Relaxed structures: NiNb2Se6

In NiNb2Se6, every Nb atom was replaced by V, Sb or Ta. Each began in the structure of NiNb2Se6, and the atoms and the lattice relaxed within its symmetry.

NiNb2Se6 (C2/m), relaxed in r2SCAN+rVV10:
{"group": "C2/m", "cell": {"a": 12.604, "b": 3.398, "c": 10.393, "beta": 118.24}, "sites": [["Nb", "4i", 0.1774, 0.5, 0.2856], ["Ni", "2a", 0, 0, 0], ["Se", "4i", 0.002, 0, 0.2246], ["Se", "4i", 0.1586, 0.5, 0.5378], ["Se", "4i", 0.208, 0, 0.1171]]}

NiV2Se6 (C2/m), relaxed in rVV10:
{"group": "C2/m", "cell": {"a": 12.514, "b": 3.265, "c": 10.287, "beta": 118.07}, "sites": [["Ni", "2a", 0, 0, 0], ["Se", "4i", 0.0029, 0, 0.23], ["Se", "4i", 0.1623, 0.5, 0.54], ["Se", "4i", 0.2119, 0, 0.1254], ["V", "4i", 0.174, 0.5, 0.2865]]}

NiSb2Se6 (C2/m), unstable to distortion according to a learned potential, relaxed in rVV10:
{"group": "C2/m", "cell": {"a": 11.445, "b": 3.945, "c": 10.448, "beta": 103.64}, "sites": [["Ni", "2a", 0, 0, 0], ["Sb", "4i", 0.1846, 0.5, 0.3248], ["Se", "4i", 0.0002, 0, 0.2262], ["Se", "4i", 0.1319, 0.5, 0.5638], ["Se", "4i", 0.2093, 0, 0.0658]]}

NiTa2Se6 (C2/m), relaxed in rVV10:
{"group": "C2/m", "cell": {"a": 12.702, "b": 3.436, "c": 10.573, "beta": 118.25}, "sites": [["Ni", "2a", 0, 0, 0], ["Se", "4i", 0.0019, 0, 0.225], ["Se", "4i", 0.1566, 0.5, 0.5371], ["Se", "4i", 0.2107, 0, 0.1194], ["Ta", "4i", 0.1782, 0.5, 0.2865]]}

NiV2Se6 (C2/m), held on the lattice of NiNb2Se6, relaxed in r2SCAN+rVV10:
{"group": "C2/m", "cell": {"a": 12.603, "b": 3.398, "c": 10.392, "beta": 118.24}, "sites": [["Ni", "2a", 0, 0, 0], ["Se", "4i", 0.0084, 0, 0.2281], ["Se", "4i", 0.169, 0.5, 0.5403], ["Se", "4i", 0.2074, 0, 0.1305], ["V", "4i", 0.1763, 0.5, 0.2899]]}

NiV2Se6 (C2/m), held on the lattice of NiNb2Se6, relaxed in rVV10:
{"group": "C2/m", "cell": {"a": 12.674, "b": 3.433, "c": 10.565, "beta": 118.35}, "sites": [["Ni", "2a", 0, 0, 0], ["Se", "4i", 0.0071, 0, 0.2275], ["Se", "4i", 0.1661, 0.5, 0.539], ["Se", "4i", 0.2105, 0, 0.1312], ["V", "4i", 0.1768, 0.5, 0.2892]]}
